Relaxed structures: BiSbSe2I2

In BiSbSe2I2, one Se atom in 8 (next to 1 Bi and 2 Sb) was replaced by P, As or Te. All runs used one cell of 24 atoms, in which the atoms and the lattice relaxed.

P substituting for Se (next to 1 Bi and 2 Sb) in BiSbSe2I2 (Pmn21), 1 in 8, spin-polarized, relaxed in PBE+D3(BJ) (VASP):
24
Lattice="8.2177 0 0 0 -8.6439 -0.0106 -4.1088 -0.0131 -10.5033" pbc="T T T"
P -2.054 -3.594 -9.999
Se 2.054 -3.576 -9.959
Bi -2.054 -1.031 -9.179
Bi 2.054 -0.895 -9.112
I 0.015 -6.603 -8.733
I 4.094 -6.603 -8.733
I 0.002 -2.373 -7.143
I 4.107 -2.373 -7.143
Sb -2.054 -5.47 -6.556
Sb 2.054 -5.471 -6.555
Se -2.054 -8.019 -5.834
Se 2.054 -8.018 -5.829
Se -0.007 -5.068 -4.734
Se 4.116 -5.068 -4.734
Bi -0.011 -7.703 -3.844
Bi 4.12 -7.703 -3.844
I 2.054 -2.059 -3.477
I 6.163 -2.02 -3.519
I 2.054 -6.303 -1.814
I 6.163 -6.323 -1.821
Sb 0.07 -3.184 -1.197
Sb 4.039 -3.184 -1.197
Se -0.019 -0.62 -0.607
Se 4.128 -0.62 -0.607

As substituting for Se (next to 1 Bi and 2 Sb) in BiSbSe2I2 (Pmn21), 1 in 8, relaxed in PBE+D3(BJ) (VASP):
24
Lattice="8.257 0 0 0 -8.676 0.0739 -4.1285 0.0908 -10.4574" pbc="T T T"
As -2.064 -3.61 -9.909
Se 2.064 -3.481 -9.939
Bi -2.064 -0.926 -9.126
Bi 2.064 -0.814 -9.055
I 0.024 -6.518 -8.603
I 4.104 -6.518 -8.603
I 0.002 -2.315 -7.108
I 4.126 -2.315 -7.108
Sb -2.064 -5.412 -6.412
Sb 2.064 -5.412 -6.427
Se -2.064 -7.969 -5.751
Se 2.064 -7.968 -5.743
Se -0.006 -5.042 -4.596
Se 4.134 -5.042 -4.596
Bi -0.012 -7.707 -3.757
Bi 4.14 -7.707 -3.757
I 6.193 -1.935 -3.553
I 2.064 -1.988 -3.477
I 2.064 -6.369 -1.713
I 6.193 -6.373 -1.718
Sb 0.025 -3.175 -1.236
Sb 4.103 -3.175 -1.236
Se -0.019 -0.625 -0.589
Se 4.147 -0.625 -0.589

Te substituting for Se (next to 1 Bi and 2 Sb) in BiSbSe2I2 (Pmn21), 1 in 8, relaxed in PBE+D3(BJ) (VASP):
24
Lattice="8.3357 0 0 0 -8.6842 0.0315 -4.1678 0.0382 -10.5446" pbc="T T T"
Se 2.084 -3.57 -10.064
Te -2.084 -3.722 -9.946
Bi -2.084 -0.899 -9.119
Bi 2.084 -0.944 -9.147
I 0.032 -6.634 -8.686
I 4.136 -6.634 -8.686
I 0.019 -2.263 -7.092
I 4.149 -2.263 -7.092
Sb -2.084 -5.442 -6.524
Sb 2.084 -5.447 -6.533
Se -2.084 -7.981 -5.825
Se 2.084 -7.984 -5.807
Se -0.009 -5.058 -4.725
Se 4.177 -5.058 -4.725
Bi -0.009 -7.706 -3.851
Bi 4.176 -7.706 -3.851
I 2.084 -2.01 -3.467
I 6.252 -1.934 -3.537
I 2.084 -6.399 -1.831
I 6.252 -6.376 -1.808
Sb -0.05 -3.192 -1.36
Sb 4.218 -3.192 -1.36
Se 0.006 -0.67 -0.561
Se 4.162 -0.67 -0.561
